Relaxed structures: Ga3YN4

One point defect at a time was put into Ga3YN4: Ga-on-Y antisite; Ga vacancy. The perfect cell has 32 atoms. Its lattice was held, and the atoms relaxed.

A neutral Ga-on-Y antisite in Ga3YN4 (P-43m), 32-atom cell, relaxed in PBEsol (Quantum ESPRESSO):
{"group": "I-43m", "cell": {"a": 9.375}, "sites": [["Ga", "2a", 0, 0, 0], ["Ga", "24g", 0.0026, 0.2467, 0.2467], ["N", "8c", 0.1216, 0.1216, 0.8784], ["N", "24g", 0.1324, 0.3633, 0.6367], ["Y", "6b", 0, 0, 0.5]]}
